Relaxed structures: CuAlTe2

One point defect at a time was put into a sheet of CuAlTe2: Al vacancy; Te vacancy (site 1 of 2); Cu vacancy. The perfect cell has 36 atoms. Its lattice was held, and the atoms relaxed.

A sheet of CuAlTe2, relaxed in r2SCAN:
36
Lattice="12.3007 0 0 0 12.3232 0 0 0 16.4266" pbc="T T F"
Te 0 2.093 6.528
Te 4.1 2.093 6.528
Te 8.2 2.093 6.528
Te 0 6.2 6.528
Te 4.1 6.2 6.528
Te 8.2 6.2 6.528
Te 0 10.308 6.528
Te 4.1 10.308 6.528
Te 8.2 10.308 6.528
Al 2.05 2.253 8.215
Al 6.15 2.253 8.215
Al 10.251 2.253 8.215
Cu 0 4.099 8.226
Cu 4.1 4.099 8.226
Cu 8.2 4.099 8.226
Al 2.05 6.361 8.215
Al 6.15 6.361 8.215
Al 10.251 6.361 8.215
Cu 0 8.206 8.226
Cu 4.1 8.206 8.226
Cu 8.2 8.206 8.226
Al 2.05 10.468 8.215
Al 6.15 10.468 8.215
Al 10.251 10.468 8.215
Cu 0 12.314 8.226
Cu 4.1 12.314 8.226
Cu 8.2 12.314 8.226
Te 2.05 0.225 9.905
Te 6.15 0.225 9.905
Te 10.251 0.225 9.905
Te 2.05 4.333 9.905
Te 6.15 4.333 9.905
Te 10.251 4.333 9.905
Te 2.05 8.441 9.905
Te 6.15 8.441 9.905
Te 10.251 8.441 9.905

A sheet of CuAlTe2, relaxed in r2SCAN+D3(BJ):
36
Lattice="12.2174 0 0 0 12.2333 0 0 0 16.4266" pbc="T T F"
Te 0 2.085 6.519
Te 4.072 2.085 6.519
Te 8.145 2.085 6.519
Te 0 6.163 6.519
Te 4.072 6.163 6.519
Te 8.145 6.163 6.519
Te 0 10.241 6.519
Te 4.072 10.241 6.519
Te 8.145 10.241 6.519
Cu 0 0.005 8.225
Cu 4.072 0.005 8.225
Cu 8.145 0.005 8.225
Al 2.036 2.227 8.216
Al 6.109 2.227 8.216
Al 10.181 2.227 8.216
Cu 0 4.082 8.225
Cu 4.072 4.082 8.225
Cu 8.145 4.082 8.225
Al 2.036 6.304 8.216
Al 6.109 6.304 8.216
Al 10.181 6.304 8.216
Cu 0 8.16 8.225
Cu 4.072 8.16 8.225
Cu 8.145 8.16 8.225
Al 2.036 10.382 8.216
Al 6.109 10.382 8.216
Al 10.181 10.382 8.216
Te 2.036 0.212 9.915
Te 6.109 0.212 9.915
Te 10.181 0.212 9.915
Te 2.036 4.29 9.915
Te 6.109 4.29 9.915
Te 10.181 4.29 9.915
Te 2.036 8.368 9.915
Te 6.109 8.368 9.915
Te 10.181 8.368 9.915

A neutral Al vacancy in a sheet of CuAlTe2, 36-atom cell, relaxed in r2SCAN:
35
Lattice="12.3007 0 0 0 12.3232 0 0 0 16.4266" pbc="T T F"
Te 8.2 2.116 6.503
Te 0.057 2.168 6.529
Te 4.043 2.168 6.529
Te 8.2 6.218 6.525
Te 8.2 10.331 6.528
Te 0.013 6.264 6.558
Te 4.087 6.264 6.558
Te 0.013 10.402 6.564
Te 4.087 10.402 6.564
Al 6.077 2.183 8.12
Al 10.324 2.183 8.12
Cu 8.2 0.078 8.203
Cu 0.111 0.218 8.217
Cu 3.99 0.218 8.217
Cu 0.103 4.114 8.214
Cu 3.997 4.114 8.214
Cu 8.2 4.113 8.209
Al 6.151 6.295 8.219
Al 10.25 6.295 8.219
Cu 0.039 8.327 8.232
Cu 4.061 8.327 8.232
Cu 8.2 8.253 8.222
Al 6.152 10.4 8.223
Al 10.249 10.4 8.223
Al 2.05 6.204 8.314
Al 2.05 10.451 8.321
Te 2.05 0.164 9.911
Te 6.134 0.153 9.878
Te 10.267 0.153 9.878
Te 2.05 4.163 9.9
Te 6.134 4.23 9.876
Te 10.267 4.23 9.876
Te 2.05 8.324 9.937
Te 6.148 8.353 9.914
Te 10.253 8.353 9.914

A neutral Al vacancy in a sheet of CuAlTe2, 36-atom cell, relaxed in PBEsol:
35
Lattice="12.1378 0 0 0 12.1498 0 0 0 16.4266" pbc="T T F"
Te 0.126 2.138 6.548
Te 3.92 2.138 6.548
Te 8.092 2.091 6.495
Te 8.092 6.134 6.514
Te 0.019 6.18 6.538
Te 4.027 6.18 6.538
Te 8.092 10.188 6.515
Te 0.019 10.252 6.541
Te 4.027 10.252 6.541
Al 5.978 2.147 8.118
Al 10.205 2.147 8.118
Cu 8.092 0.083 8.204
Cu 0.072 0.182 8.216
Cu 3.974 0.182 8.216
Cu 0.069 4.093 8.215
Cu 3.977 4.093 8.215
Cu 8.092 4.076 8.209
Al 6.064 6.194 8.22
Al 10.12 6.194 8.22
Cu 0.027 8.214 8.232
Cu 4.019 8.214 8.232
Cu 8.092 8.152 8.222
Al 6.064 10.252 8.223
Al 10.12 10.252 8.223
Al 2.023 6.098 8.316
Al 2.023 10.326 8.322
Te 6.057 0.149 9.898
Te 10.127 0.149 9.898
Te 2.023 0.239 9.889
Te 2.023 4.034 9.883
Te 6.056 4.157 9.898
Te 10.128 4.157 9.898
Te 2.023 8.209 9.942
Te 6.067 8.227 9.928
Te 10.117 8.227 9.928

A neutral Al vacancy in a sheet of CuAlTe2, 36-atom cell, relaxed in r2SCAN+D3(BJ):
35
Lattice="12.2174 0 0 0 12.2333 0 0 0 16.4266" pbc="T T F"
Te 8.145 2.101 6.497
Te 0.072 2.158 6.528
Te 4 2.158 6.528
Te 8.145 6.173 6.517
Te 8.145 10.254 6.519
Te 0.014 6.222 6.553
Te 4.059 6.222 6.553
Te 0.013 10.33 6.552
Te 4.059 10.33 6.552
Al 6.032 2.158 8.121
Al 10.258 2.158 8.121
Cu 8.145 0.082 8.202
Cu 0.101 0.215 8.218
Cu 3.972 0.215 8.218
Cu 0.098 4.099 8.216
Cu 3.975 4.099 8.216
Cu 8.145 4.093 8.207
Al 6.11 6.236 8.22
Al 10.179 6.236 8.22
Cu 8.145 8.2 8.219
Cu 0.034 8.276 8.232
Cu 4.038 8.276 8.232
Al 6.109 10.31 8.221
Al 10.18 10.31 8.221
Al 2.036 6.164 8.316
Al 2.036 10.393 8.317
Te 6.093 0.137 9.885
Te 10.197 0.137 9.885
Te 2.036 0.192 9.911
Te 2.036 4.129 9.907
Te 6.093 4.185 9.886
Te 10.197 4.185 9.886
Te 2.036 8.279 9.942
Te 6.107 8.277 9.922
Te 10.183 8.277 9.922

A neutral Te vacancy (site 1 of 2) in a sheet of CuAlTe2, 36-atom cell, relaxed in r2SCAN:
35
Lattice="12.3007 0 0 0 12.3232 0 0 0 16.4266" pbc="T T F"
Te 4.135 2.232 6.495
Te 12.266 2.232 6.495
Te 8.2 6.12 6.538
Te 4.138 10.402 6.501
Te 12.263 10.402 6.501
Te 8.2 1.993 6.555
Te 0.013 6.317 6.587
Te 4.088 6.317 6.587
Te 8.2 10.246 6.584
Cu 0.79 0.157 7.915
Cu 3.31 0.157 7.915
Al 2.05 2.241 8.196
Al 6.141 2.174 8.221
Al 10.26 2.174 8.221
Cu 8.2 4.018 8.232
Cu 0.042 4.237 8.247
Cu 4.058 4.237 8.247
Al 6.165 6.281 8.247
Al 10.236 6.281 8.247
Cu 8.2 8.124 8.246
Al 2.05 10.398 8.192
Al 6.135 10.389 8.241
Al 10.266 10.389 8.241
Al 2.05 6.324 8.297
Cu 0.04 8.387 8.251
Cu 4.061 8.387 8.251
Cu 8.2 12.269 8.312
Te 5.953 0.135 9.862
Te 10.448 0.135 9.862
Te 6.153 4.234 9.921
Te 10.248 4.234 9.921
Te 6.149 8.343 9.932
Te 10.252 8.343 9.932
Te 2.05 4.209 9.972
Te 2.05 8.443 9.974

A neutral Te vacancy (site 1 of 2) in a sheet of CuAlTe2, 36-atom cell, relaxed in PBEsol:
35
Lattice="12.1378 0 0 0 12.1498 0 0 0 16.4266" pbc="T T F"
Te 8.092 2.021 6.517
Te 0.007 2.189 6.489
Te 4.039 2.189 6.489
Te 8.092 6.089 6.522
Te 0.004 10.226 6.498
Te 4.042 10.226 6.498
Te 8.092 10.154 6.535
Te 0.012 6.209 6.57
Te 4.034 6.209 6.57
Cu 0.691 0.135 8.007
Cu 3.355 0.135 8.007
Al 6.048 2.162 8.188
Al 10.136 2.162 8.188
Cu 8.092 4.037 8.217
Al 6.083 6.191 8.249
Al 10.101 6.191 8.249
Cu 8.092 8.1 8.229
Al 6.047 10.219 8.204
Al 10.137 10.219 8.204
Cu 8.092 0.015 8.265
Al 2.023 2.161 8.259
Cu 0.034 4.171 8.253
Cu 4.012 4.171 8.253
Al 2.023 6.212 8.295
Cu 0.031 8.237 8.261
Cu 4.015 8.237 8.261
Al 2.023 10.259 8.26
Te 5.822 0.127 9.822
Te 10.362 0.127 9.822
Te 6.077 4.164 9.934
Te 10.106 4.164 9.934
Te 6.075 8.227 9.944
Te 10.109 8.227 9.944
Te 2.023 4.141 9.998
Te 2.023 8.283 10.002

A neutral Te vacancy (site 1 of 2) in a sheet of CuAlTe2, 36-atom cell, relaxed in r2SCAN+D3(BJ):
35
Lattice="12.2174 0 0 0 12.2333 0 0 0 16.4266" pbc="T T F"
Te 8.145 1.955 6.544
Te 4.099 2.24 6.494
Te 12.191 2.24 6.494
Te 8.145 6.054 6.526
Te 4.102 10.345 6.487
Te 12.187 10.345 6.487
Te 0.012 6.292 6.576
Te 4.06 6.292 6.576
Te 8.145 10.152 6.577
Cu 0.761 0.174 7.949
Cu 3.311 0.174 7.949
Al 6.095 2.141 8.215
Al 10.195 2.141 8.215
Al 2.036 2.24 8.212
Cu 8.145 3.976 8.226
Al 6.123 6.211 8.244
Al 10.167 6.211 8.244
Cu 8.145 8.049 8.244
Cu 0.033 8.351 8.248
Cu 4.039 8.351 8.248
Al 2.036 10.344 8.196
Al 6.086 10.287 8.233
Al 10.204 10.287 8.233
Cu 0.037 4.242 8.252
Cu 4.035 4.242 8.252
Al 2.036 6.296 8.295
Cu 8.145 12.167 8.311
Te 5.886 0.112 9.858
Te 10.404 0.112 9.858
Te 6.115 4.178 9.929
Te 10.175 4.178 9.929
Te 6.107 8.256 9.937
Te 10.183 8.256 9.937
Te 2.036 4.2 9.984
Te 2.036 8.4 9.979

A neutral Cu vacancy in a sheet of CuAlTe2, 36-atom cell, spin-polarized, relaxed in r2SCAN:
35
Lattice="12.3007 0 0 0 12.3232 0 0 0 16.4266" pbc="T T F"
Te 0 2.336 6.512
Te 4.102 6.142 6.535
Te 8.198 6.142 6.535
Te 0 6.441 6.547
Te 4.105 10.253 6.523
Te 8.196 10.253 6.523
Te 0 10.551 6.496
Te 4.102 2.05 6.557
Te 8.199 2.05 6.557
Cu 0 0.277 8.178
Al 6.15 2.16 8.242
Al 2 2.294 8.213
Al 10.301 2.294 8.213
Al 2.017 6.317 8.223
Al 6.15 6.268 8.22
Al 10.283 6.317 8.223
Cu 4.082 8.144 8.221
Cu 8.219 8.144 8.221
Cu 0 8.524 8.193
Al 6.15 10.383 8.216
Al 2.05 10.467 8.202
Al 10.251 10.467 8.202
Cu 4.105 12.267 8.225
Cu 8.196 12.267 8.225
Cu 4.114 4.074 8.252
Cu 8.187 4.074 8.252
Te 6.15 0.118 9.924
Te 2.045 0.207 9.885
Te 10.256 0.207 9.885
Te 6.15 4.24 9.934
Te 2.05 4.31 9.904
Te 10.251 4.31 9.904
Te 6.15 8.346 9.902
Te 2.048 8.43 9.895
Te 10.253 8.43 9.895

A neutral Cu vacancy in a sheet of CuAlTe2, 36-atom cell, spin-polarized, relaxed in PBEsol:
35
Lattice="12.1378 0 0 0 12.1498 0 0 0 16.4266" pbc="T T F"
Te 4.049 2.056 6.536
Te 8.089 2.056 6.536
Te 0 2.258 6.501
Te 4.049 6.092 6.524
Te 8.089 6.092 6.524
Te 0 6.286 6.524
Te 4.052 10.145 6.509
Te 8.086 10.145 6.509
Te 0 10.345 6.486
Cu 4.05 0.008 8.219
Cu 8.088 0.008 8.219
Cu 0 0.216 8.183
Al 6.069 2.145 8.239
Al 1.978 2.231 8.213
Al 10.16 2.231 8.213
Cu 4.056 4.07 8.244
Cu 8.082 4.07 8.244
Al 1.989 6.202 8.221
Al 6.069 6.194 8.226
Al 10.149 6.202 8.221
Cu 4.034 8.096 8.218
Cu 8.104 8.096 8.218
Cu 0 8.334 8.195
Al 6.069 10.249 8.22
Al 2.023 10.291 8.205
Al 10.115 10.291 8.205
Te 6.069 0.129 9.938
Te 2.017 0.173 9.903
Te 10.12 0.173 9.903
Te 2.014 4.219 9.921
Te 6.069 4.189 9.948
Te 10.124 4.219 9.921
Te 6.069 8.239 9.924
Te 2.019 8.278 9.911
Te 10.119 8.278 9.911

A neutral Cu vacancy in a sheet of CuAlTe2, 36-atom cell, spin-polarized, relaxed in r2SCAN+D3(BJ):
35
Lattice="12.2174 0 0 0 12.2333 0 0 0 16.4266" pbc="T T F"
Te 0 2.442 6.489
Te 4.072 6.111 6.541
Te 8.145 6.111 6.541
Te 0 6.494 6.535
Te 4.076 10.192 6.516
Te 8.141 10.192 6.516
Te 0 10.587 6.487
Te 4.071 2.053 6.552
Te 8.146 2.053 6.552
Cu 4.087 0.001 8.22
Cu 8.13 0.001 8.22
Cu 0 0.406 8.171
Al 6.109 1.852 8.24
Al 1.977 2.369 8.206
Al 10.24 2.369 8.206
Al 6.109 5.919 8.233
Al 1.992 6.34 8.223
Al 10.226 6.34 8.223
Cu 4.065 8.149 8.222
Cu 8.152 8.149 8.222
Cu 0 8.572 8.194
Al 6.109 10.001 8.217
Al 2.031 10.465 8.199
Al 10.186 10.465 8.199
Cu 4.088 4.096 8.263
Cu 8.13 4.096 8.263
Te 2.038 0.291 9.88
Te 10.179 0.291 9.88
Te 2.034 4.362 9.915
Te 10.183 4.362 9.915
Te 6.109 7.93 9.92
Te 2.042 8.447 9.899
Te 10.175 8.447 9.899
Te 6.109 11.991 9.928
Te 6.109 3.844 9.95
